Relaxed structures: Rb2AgCoCl6

In Rb2AgCoCl6, one Co atom in 4 was replaced by Zn, Sn or Au. All runs used one cell of 40 atoms, in which the atoms and the lattice relaxed.

Rb2AgCoCl6 (Fm-3m), relaxed in HSE06:
{"group": "Fm-3m", "cell": {"a": 9.994}, "sites": [["Ag", "4a", 0, 0, 0], ["Cl", "24e", 0, 0, 0.2724], ["Co", "4b", 0, 0, 0.5], ["Rb", "8c", 0.25, 0.25, 0.25]]}

Rb2AgCoCl6 (Fm-3m), relaxed in HISS:
{"group": "Fm-3m", "cell": {"a": 9.946}, "sites": [["Ag", "4a", 0, 0, 0], ["Cl", "24e", 0, 0, 0.2727], ["Co", "4b", 0, 0, 0.5], ["Rb", "8c", 0.25, 0.25, 0.25]]}

Zn substituting for Co in Rb2AgCoCl6 (Fm-3m), 1 in 4, spin-polarized, relaxed in r2SCAN:
{"group": "Pm-3m", "cell": {"a": 9.998}, "sites": [["Ag", "1a", 0, 0, 0], ["Ag", "3c", 0, 0.5, 0.5], ["Cl", "6e", 0, 0, 0.2606], ["Cl", "6f", 0.254, 0.5, 0.5], ["Cl", "12h", 0, 0.2324, 0.5], ["Co", "3d", 0, 0, 0.5], ["Rb", "8g", 0.2495, 0.2495, 0.2495], ["Zn", "1b", 0.5, 0.5, 0.5]]}

Zn substituting for Co in Rb2AgCoCl6 (Fm-3m), 1 in 4, spin-polarized, relaxed in PBEsol (doubtful):
{"group": "Pm-3m", "cell": {"a": 9.836}, "sites": [["Ag", "1a", 0, 0, 0], ["Ag", "3c", 0, 0.5, 0.5], ["Cl", "6e", 0, 0, 0.2685], ["Cl", "6f", 0.2523, 0.5, 0.5], ["Cl", "12h", 0, 0.2279, 0.5], ["Co", "3d", 0, 0, 0.5], ["Rb", "8g", 0.2517, 0.2517, 0.2517], ["Zn", "1b", 0.5, 0.5, 0.5]]}

Sn substituting for Co in Rb2AgCoCl6 (Fm-3m), 1 in 4, spin-polarized, relaxed in r2SCAN:
40
Lattice="0.0429 10.1811 0.0329 -0.0054 0.033 10.0449 10.1069 0.0431 -0.0054" pbc="T T T"
Cl 2.655 0.01 0.015
Co 5.048 0.024 0.003
Ag 10.101 0.046 0.001
Cl 10.105 2.739 0.007
Ag 5.069 5.115 0.02
Co 10.123 5.136 0.017
Cl 0.033 7.491 0.032
Cl 5.073 7.757 0.218
Cl 7.683 5.15 0.269
Cl 5.07 0.205 2.428
Rb 2.356 2.354 2.418
Rb 7.661 2.435 2.361
Rb 7.758 7.805 2.434
Cl 0.289 5.112 2.458
Rb 2.456 7.741 2.454
Cl 4.532 4.808 2.681
Cl 10.129 10.219 2.672
Cl 7.449 4.988 4.512
Cl 5.155 7.543 4.673
Ag 5.045 0.041 5.026
Cl 7.669 0.13 5.047
Co 10.099 0.062 5.023
Cl 0.047 2.457 5.007
Sn 5.067 5.131 5.042
Ag 10.12 5.153 5.039
Cl 2.464 10.132 5.037
Cl 10.086 7.806 5.077
Cl 4.978 2.72 5.411
Cl 2.684 5.274 5.572
Cl 0.004 0.043 7.413
Cl 5.601 5.455 7.403
Rb 7.677 2.522 7.631
Cl 9.844 5.15 7.627
Rb 2.375 2.457 7.65
Rb 2.472 7.828 7.724
Rb 7.777 7.909 7.666
Cl 5.063 10.058 7.656
Cl 2.45 5.112 9.816
Cl 5.06 2.506 9.866
Cl 7.435 0.071 10.036

Sn substituting for Co in Rb2AgCoCl6 (Fm-3m), 1 in 4, spin-polarized, relaxed in PBEsol:
40
Lattice="0.0426 10.013 0.0311 -0.0089 0.0311 9.9165 9.9888 0.0426 -0.0089" pbc="T T T"
Cl 2.611 0.013 0.019
Co 4.989 0.024 0.001
Ag 9.983 0.045 -0.003
Cl 9.982 2.689 0.008
Ag 5.01 5.031 0.017
Co 10.004 5.052 0.013
Cl 0.038 7.372 0.026
Cl 7.644 5.074 0.245
Cl 5.015 7.645 0.229
Rb 7.575 2.402 2.333
Cl 5.014 0.223 2.371
Rb 2.331 2.322 2.395
Cl 0.263 5.031 2.384
Rb 2.426 7.616 2.423
Rb 7.67 7.677 2.401
Cl 4.547 4.722 2.583
Cl 10.009 10.047 2.63
Cl 7.416 4.907 4.52
Cl 5.1 7.47 4.609
Cl 0.056 2.403 4.937
Ag 4.984 0.04 4.96
Cl 7.61 0.132 4.979
Co 9.979 0.061 4.955
Sn 5.006 5.046 4.975
Ag 10 5.067 4.971
Cl 9.955 7.689 5.013
Cl 2.401 9.96 4.971
Cl 4.911 2.622 5.341
Cl 2.595 5.185 5.43
Cl 0.002 0.045 7.32
Cl 5.464 5.37 7.367
Rb 2.341 2.415 7.549
Rb 7.585 2.477 7.527
Cl 9.748 5.062 7.566
Rb 2.436 7.69 7.617
Rb 7.681 7.77 7.555
Cl 4.997 9.869 7.579
Cl 4.996 2.448 9.721
Cl 2.367 5.018 9.706
Cl 7.357 0.067 9.9

Sn substituting for Co in Rb2AgCoCl6 (Fm-3m), 1 in 4, spin-polarized, relaxed in HSE06:
40
Lattice="0.0438 10.3133 0.0154 -0.0005 0.0157 10.1716 10.1819 0.0442 -0.0006" pbc="T T T"
Cl 2.691 0.017 0.026
Co 5.085 0.025 0.006
Ag 10.176 0.047 0.005
Cl 0.012 2.797 0.01
Ag 5.107 5.182 0.013
Co 10.198 5.204 0.013
Cl 10.202 7.566 0.017
Cl 5.081 7.69 0.2
Cl 7.616 5.201 0.32
Cl 5.111 0.169 2.4
Rb 7.716 2.415 2.406
Rb 2.338 2.334 2.48
Cl 0.313 5.18 2.48
Rb 2.449 7.866 2.481
Rb 7.774 7.947 2.46
Cl 10.188 10.341 2.693
Cl 4.326 4.902 2.825
Cl 7.409 5.115 4.322
Cl 5.095 7.607 4.762
Ag 5.085 0.033 5.092
Cl 7.758 0.075 5.114
Co 10.176 0.055 5.091
Cl 0.023 2.585 5.071
Sn 5.107 5.189 5.099
Ag 10.198 5.212 5.099
Cl 10.191 7.794 5.127
Cl 2.456 10.304 5.085
Cl 5.118 2.772 5.437
Cl 2.805 5.264 5.876
Cl 5.888 5.477 7.374
Cl 0.025 0.037 7.506
Rb 2.44 2.432 7.739
Rb 7.764 2.513 7.717
Cl 9.901 5.199 7.718
Rb 7.876 8.045 7.719
Rb 2.497 7.964 7.792
Cl 5.103 10.21 7.799
Cl 2.598 5.178 9.878
Cl 5.132 2.689 9.999
Cl 7.479 0.049 10.157

Sn substituting for Co in Rb2AgCoCl6 (Fm-3m), 1 in 4, spin-polarized, relaxed in HISS:
40
Lattice="0.0402 10.3099 0.0462 0.0392 0.0463 10.0645 10.1378 0.0407 0.0396" pbc="T T T"
Cl 2.651 0.018 0.03
Co 5.063 0.023 0.026
Ag 10.132 0.044 0.046
Ag 5.083 5.178 0.049
Cl 0.031 7.556 0.045
Cl 10.136 2.8 0.053
Co 10.152 5.198 0.069
Cl 5.109 7.889 0.191
Cl 7.76 5.207 0.367
Rb 2.375 2.365 2.398
Rb 7.665 2.43 2.375
Rb 2.485 7.876 2.443
Cl 5.09 0.209 2.535
Rb 7.74 7.942 2.454
Cl 0.425 5.194 2.633
Cl 4.346 4.934 2.799
Cl 10.153 10.356 2.788
Cl 7.379 5.115 4.304
Cl 5.099 7.59 4.758
Cl 0.068 2.667 5.029
Ag 5.083 0.046 5.058
Cl 7.705 0.065 5.083
Co 10.152 0.067 5.078
Sn 5.103 5.201 5.081
Ag 10.172 5.222 5.101
Cl 10.137 7.735 5.133
Cl 2.501 10.338 5.079
Cl 5.107 2.812 5.404
Cl 2.827 5.287 5.858
Cl 0.053 0.047 7.374
Cl 5.86 5.469 7.363
Cl 9.781 5.209 7.529
Cl 5.115 10.194 7.627
Rb 2.466 2.461 7.708
Rb 7.72 2.526 7.72
Rb 2.541 7.973 7.787
Rb 7.831 8.038 7.764
Cl 2.446 5.196 9.796
Cl 5.097 2.513 9.971
Cl 7.555 10.384 10.132

Au substituting for Co in Rb2AgCoCl6 (Fm-3m), 1 in 4, spin-polarized, relaxed in r2SCAN:
{"group": "Pm-3m", "cell": {"a": 10.04}, "sites": [["Ag", "1a", 0, 0, 0], ["Ag", "3c", 0, 0.5, 0.5], ["Au", "1b", 0.5, 0.5, 0.5], ["Cl", "6e", 0, 0, 0.261], ["Cl", "6f", 0.2517, 0.5, 0.5], ["Cl", "12h", 0, 0.2368, 0.5], ["Co", "3d", 0, 0, 0.5], ["Rb", "8g", 0.2453, 0.2453, 0.2453]]}

Au substituting for Co in Rb2AgCoCl6 (Fm-3m), 1 in 4, spin-polarized, relaxed in PBEsol (doubtful):
{"group": "Pm-3m", "cell": {"a": 9.858}, "sites": [["Ag", "1a", 0, 0, 0], ["Ag", "3c", 0, 0.5, 0.5], ["Au", "1b", 0.5, 0.5, 0.5], ["Cl", "6e", 0, 0, 0.2693], ["Cl", "6f", 0.2469, 0.5, 0.5], ["Cl", "12h", 0, 0.229, 0.5], ["Co", "3d", 0, 0, 0.5], ["Rb", "8g", 0.248, 0.248, 0.248]]}
